Relaxed structures: ZnS

One point defect at a time was put into ZnS: Zn vacancy; S vacancy; O interstitial. The perfect cell has 36 atoms. Its lattice was held, and the atoms relaxed.

A neutral Zn vacancy in ZnS (P63mc), 36-atom cell, spin-polarized, relaxed in PBEsol (VASP):
{"group": "R3m", "cell": {"a": 11.356, "c": 18.637}, "sites": [["S", "3a", 0, 0, 0.0084], ["S", "3a", 0, 0, 0.3475], ["S", "3a", 0, 0, 0.6801], ["S", "9b", 0.2153, 0.1076, 0.8481], ["S", "9b", 0.2219, 0.4437, 0.1805], ["S", "9b", 0.2221, 0.4442, 0.8474], ["S", "18c", 0.0003, 0.3344, 0.3471], ["Zn", "3a", 0, 0, 0.2226], ["Zn", "3a", 0, 0, 0.5554], ["Zn", "9b", 0.2146, 0.1073, 0.055], ["Zn", "9b", 0.2215, 0.4429, 0.0554], ["Zn", "9b", 0.2221, 0.111, 0.7256], ["Zn", "18c", 0.0062, 0.3369, 0.5548]]}

A neutral S vacancy in ZnS (P63mc), 36-atom cell, relaxed in PBEsol (VASP):
{"group": "R3m", "cell": {"a": 11.356, "c": 18.637}, "sites": [["S", "3a", 0, 0, 0.3464], ["S", "3a", 0, 0, 0.6808], ["S", "9b", 0.2143, 0.1072, 0.8522], ["S", "9b", 0.2187, 0.1094, 0.1752], ["S", "9b", 0.222, 0.111, 0.5133], ["S", "18c", 0.0024, 0.3353, 0.68], ["Zn", "3a", 0, 0, 0.222], ["Zn", "3a", 0, 0, 0.5558], ["Zn", "3a", 0, 0, 0.9173], ["Zn", "9b", 0.2015, 0.1007, 0.0482], ["Zn", "9b", 0.2199, 0.11, 0.7259], ["Zn", "9b", 0.222, 0.444, 0.055], ["Zn", "18c", 0.0016, 0.3342, 0.8874]]}

A neutral O interstitial in ZnS (P63mc), 36-atom cell, relaxed in PBEsol (VASP):
37
Lattice="0 6.5563 6.2124 -5.6779 3.2781 -6.2124 -5.6779 -3.2781 6.2124" pbc="T T T"
S -7.598 2.152 -3.968
S -5.663 5.504 -3.968
S -3.814 2.202 -3.881
S -7.506 4.334 -1.027
S -9.468 1.109 -0.755
S -5.715 1.102 -0.808
S -1.907 1.101 -0.812
S -3.812 4.399 -0.808
S -5.695 7.645 -0.755
Zn -3.815 2.203 -0.073
Zn -7.592 2.262 -0.034
Zn -5.755 5.444 -0.034
O -8.863 5.117 1.293
S -5.691 -1.08 2.311
S -7.602 2.234 2.289
S -3.806 2.197 2.252
S -5.736 5.466 2.289
S -1.91 5.469 2.311
S -9.458 5.461 2.744
Zn -1.869 1.079 2.903
Zn -5.723 1.114 3.009
Zn -3.827 4.399 3.009
Zn -9.477 1.121 3.083
Zn -5.709 7.647 3.083
Zn -7.473 4.314 3.277
S -5.743 1.092 5.325
S -3.818 4.428 5.325
S -7.552 4.36 5.562
Zn -3.781 2.183 5.736
Zn -5.686 -1.063 6.148
Zn -1.923 5.456 6.148
Zn -7.589 2.157 6.215
Zn -9.477 5.472 6.227
Zn -5.662 5.493 6.215
Zn -7.59 4.382 9.293
Zn -5.761 1.064 9.36
Zn -3.802 4.457 9.36
